Relaxed structures: Hf3B2

In Hf3B2, every B atom was replaced by C or Ga. Each began in the structure of Hf3B2, and the atoms and the lattice relaxed within its symmetry.

Hf3B2 (P4/mbm), relaxed in MS1 (VASP):
{"group": "P4/mbm", "cell": {"a": 6.42, "c": 3.469}, "sites": [["B", "4g", 0.0988, 0.4012, 0], ["Hf", "2a", 0, 0, 0], ["Hf", "4h", 0.1793, 0.6793, 0.5]]}

Hf3C2 (P4/mbm), relaxed in r2SCAN (our DFT code):
{"group": "P4/mbm", "cell": {"a": 6.421, "c": 3.296}, "sites": [["C", "4g", 0.1574, 0.3426, 0], ["Hf", "2a", 0, 0, 0], ["Hf", "4h", 0.1588, 0.6588, 0.5]]}

Hf3C2 (P4/mbm), relaxed in PBEsol (GPAW):
{"group": "P4/mbm", "cell": {"a": 6.384, "c": 3.259}, "sites": [["C", "4g", 0.1537, 0.3463, 0], ["Hf", "2a", 0, 0, 0], ["Hf", "4h", 0.1583, 0.6583, 0.5]]}

Hf3C2 (P4/mbm), relaxed in MS1 (VASP):
{"group": "P4/mbm", "cell": {"a": 6.388, "c": 3.267}, "sites": [["C", "4g", 0.1552, 0.3448, 0], ["Hf", "2a", 0, 0, 0], ["Hf", "4h", 0.1592, 0.6592, 0.5]]}

Hf3Ga2 (P4/mbm), relaxed in PBEsol (GPAW):
{"group": "P4/mbm", "cell": {"a": 7.271, "c": 3.566}, "sites": [["Ga", "4g", 0.1235, 0.3765, 0], ["Hf", "2a", 0, 0, 0], ["Hf", "4h", 0.1766, 0.6766, 0.5]]}

Hf3Ga2 (P4/mbm), relaxed in MS1 (VASP):
{"group": "P4/mbm", "cell": {"a": 7.193, "c": 3.645}, "sites": [["Ga", "4g", 0.1248, 0.3752, 0], ["Hf", "2a", 0, 0, 0], ["Hf", "4h", 0.1758, 0.6758, 0.5]]}

Hf3C2 (P4/mbm), held on the lattice of Hf3B2, relaxed in r2SCAN (our DFT code):
{"group": "P4/mbm", "cell": {"a": 6.452, "c": 3.493}, "sites": [["C", "4g", 0.1632, 0.3368, 0], ["Hf", "2a", 0, 0, 0], ["Hf", "4h", 0.1621, 0.6621, 0.5]]}

Hf3C2 (P4/mbm), held on the lattice of Hf3B2, relaxed in PBEsol (GPAW):
{"group": "P4/mbm", "cell": {"a": 6.422, "c": 3.463}, "sites": [["C", "4g", 0.159, 0.341, 0], ["Hf", "2a", 0, 0, 0], ["Hf", "4h", 0.1615, 0.6615, 0.5]]}

Hf3C2 (P4/mbm), held on the lattice of Hf3B2, relaxed in MS1 (VASP):
{"group": "P4/mbm", "cell": {"a": 6.42, "c": 3.469}, "sites": [["C", "4g", 0.1612, 0.3388, 0], ["Hf", "2a", 0, 0, 0], ["Hf", "4h", 0.1624, 0.6624, 0.5]]}
